Crystal record: La6YLuO12 (R-3)

La6YLuO12 was derived from La3ScO6 (R-3) by replacing Sc by Y, then replacing 50% of the Y by Lu in an ordered pattern.

PBE: plane-wave DFT (VASP), gave the structure
PBEsol0: hybrid DFT (VASP), at the PBE geometry
MACE-MPA-0: machine-learned potential, relaxed for itself
revTPSS: meta-GGA DFT (VASP), at the PBE geometry

Computing times, on virtual CPUs of a shared server
Method | k-points | One run
PBE (VASP) | 3×3×3 | 7.5 min on 2 CPUs
revTPSS (VASP) | 3×3×3 | 13 min on 2 CPUs
PBEsol0 (VASP) | 2×2×2 | 9.3 min on 8 CPUs
MACE-MPA-0 | n/a | under 1 s on 1 CPU
One run is the wall time to compute the 20-atom cell from scratch, at fixed geometry with those k-points, plus any analysis of its bands, orbitals and charges, which differs between methods.

PBE (VASP): With the Lu_3 pseudopotential, Lu's bonds to O and F come out up to about 1% shorter than in all-electron runs with the same functional, and volumes up to 4% smaller.

The crystal is trigonal, R-3 (No. 148, hexagonal axes), with a = 10.109 Å, c = 11.853 Å. Its sites are O 18f (0.2084, 0.1778, 0.0941), 18f (0.0270, 0.1850, 0.3773); Lu 3a (0, 0, 0); Y 3b (0, 0, 1/2); La 18f (0.4002, 0.1060, 0.0437). La has 6 O at 2.38 to 2.55 Å; Y has 6 O at 2.27 Å; Lu has 6 O at 2.26 Å.

At 0 K, MACE-MPA-0 finds no imaginary vibration at the zone centre. Its PBE energy of mixing from La3YO6 and La3LuO6 in the R-3 structure is +5 meV/atom.

Band gap (eV): PBE gives 3.88, PBEsol0 gives 5.99, revTPSS gives 3.90
Formation energy (eV/atom): PBE gives −3.511, MACE-MPA-0 gives −3.653
Volume per atom (Å³): PBE gives 17.48, MACE-MPA-0 gives 17.57
Bulk modulus (GPa): MACE-MPA-0 gives 110
Harmonic-mean electron mass (m_e): PBE gives 0.587, revTPSS gives 0.528

In PBE the gap is direct; the valence edge is mainly O p.